Mg6S5Te (C2)

This crystal was derived from Cd6S5Te (C2; itself made from CdS by substitution) by replacing Cd by Mg.

How was it computed?
r2SCAN: meta-GGA DFT (our DFT code), gave the structure
PBEsol: plane-wave DFT (our DFT code), relaxed for itself
PET-OMat-S+D3(BJ): machine-learned potential, relaxed for itself

Computing times, on virtual CPUs of a shared Intel Xeon (Granite Rapids) server
Method | k-points | One run
r2SCAN (our DFT code) | 5×5×4 | 2.7 min on 2 CPUs
r2SCAN (VASP) | 5×5×4 | not given
PBEsol (our DFT code) | 5×5×4 | 2.7 min on 1 CPU
PET-OMat-S+D3(BJ) | n/a | under 1 s on 1 CPU
One run is the wall time to compute the 12-atom cell from scratch, at fixed geometry with those k-points, plus any analysis of its bands, orbitals and charges, which differs between methods.

Spin-orbit coupling is left out of the properties listed below, though the crystal holds Te. The formation energy's elemental references include the S8 molecule.

Where are the atoms?
data_Mg6S5Te
_symmetry_space_group_name_H-M 'C2'
_symmetry_Int_Tables_number 5
_cell_length_a 12.925
_cell_length_b 5.786
_cell_length_c 8.199
_cell_angle_alpha 90
_cell_angle_beta 108.3
_cell_angle_gamma 90
loop_
_atom_site_label
_atom_site_fract_x
_atom_site_fract_y
_atom_site_fract_z
S1 0.171 0.4148 0.3423
S2 0.1663 0.416 0.8252
S3 0 0.9156 0.5
Mg1 0.1819 0.1952 0.0914
Mg2 0.1667 0.1611 0.5812
Mg3 0.0028 0.6446 0.27
Te1 0 0.9211 0

What does the calculation predict?
Property | r2SCAN | PBEsol | PET-OMat-S+D3(BJ)
Band gap (eV) | 3.15 | 2.46 | n/a
Formation energy (eV/atom) | −1.539 | −1.301 | −1.368
Volume per atom (Å³) | 24.26 | 24.08 | 23.74
Bulk modulus (GPa) | n/a | n/a | 55
Harmonic-mean electron mass (m_e) | 0.305 | 0.261 | n/a

In r2SCAN the gap is indirect; the valence edge is mainly Te p and S p; the conduction edge is mainly Mg s and S s.

What is known of its stability?
At 0 K, PET-OMat-S+D3(BJ) finds no imaginary vibration at the zone centre.